Relaxed structures: LaNi2SnSi

In LaNi2SnSi, every Sn atom was replaced by Zn, Ga, Pb or Bi. Each began in the structure of LaNi2SnSi, and the atoms and the lattice relaxed within its symmetry.

LaNi2BiSi (I4mm), held on the lattice of LaNi2SnSi, relaxed in PBE (VASP):
{"group": "I4mm", "cell": {"a": 4.28, "c": 10.222}, "sites": [["Bi", "2a", 0, 0, 0.3761], ["La", "2a", 0, 0, 0.0126], ["Ni", "4b", 0, 0.5, 0.231], ["Si", "2a", 0, 0, 0.6493]]}
